Orthorhombic TiNbCo2Pt2Al2 from first principles

TiNbCo2Pt2Al2 was built from TiCoPtAl (Pmmm; itself made from TiCo3 by substitution) by making a 1 + 1 superlattice of Ti and Nb (001) planes ({100} on the underlying tetragonal axes).

How was it computed?
Structure relaxed by r2SCAN in the program VASP. Also run on that structure: SCAN (GPAW). Relaxed separately: PBEsol (VASP) and the machine-learned potential MACE-MPA-0.

Computing times, on virtual CPUs of a shared Intel Xeon server
Method | k-points | One run
r2SCAN (VASP) | 10×10×5 | not given
r2SCAN (GPAW) | 10×10×5 | 4.8 min on 8 CPUs
PBEsol (VASP) | 10×10×5 | not given
SCAN (GPAW) | 10×10×5 | 4.8 min on 8 CPUs
MACE-MPA-0 | n/a | under 1 s on 1 CPU
One run is the wall time to compute the 8-atom cell from scratch, at fixed geometry with those k-points, plus any analysis of its bands, orbitals and charges, which differs between methods.

A machine-learned potential finds that this structure, once disturbed, distorts and gains at least 20 meV per atom. The properties listed below are for a state with no moment on Co. The density of states is a broadened average over interpolated bands, and can be 20% or more from the value at the Fermi level itself. A review of the runs doubts the density of states, as the average over energy may be far from the value at the Fermi level itself, and can even change the other way.

Where are the atoms?
data_TiNbCo2Pt2Al2
_symmetry_space_group_name_H-M 'Pmmm'
_symmetry_Int_Tables_number 47
_cell_length_a 3.653
_cell_length_b 3.773
_cell_length_c 8.135
_cell_angle_alpha 90
_cell_angle_beta 90
_cell_angle_gamma 90
loop_
_atom_site_label
_atom_site_fract_x
_atom_site_fract_y
_atom_site_fract_z
Al1 0 0.5 0.2542
Nb1 0 0 0
Ti1 0 0 0.5
Co1 0.5 0.5 0
Co2 0.5 0.5 0.5
Pt1 0.5 0 0.254

What does the calculation predict?
Method | Formation energy (eV/atom) | Volume per atom (Å³) | Bulk modulus (GPa) | Density of states within 0.4 eV of E_F (states/eV per atom)
r2SCAN | −0.530 | 14.01 | n/a | 0.88
PBEsol | −0.549 | 13.81 | n/a | 0.98
MACE-MPA-0 | −0.580 | 14.18 | 190 | n/a
SCAN | n/a | n/a | n/a | 0.80

It has no band gap in r2SCAN.

What is known of its stability?
At 0 K, MACE-MPA-0 finds it unstable, with imaginary vibration at the zone centre (down to 35i cm⁻¹).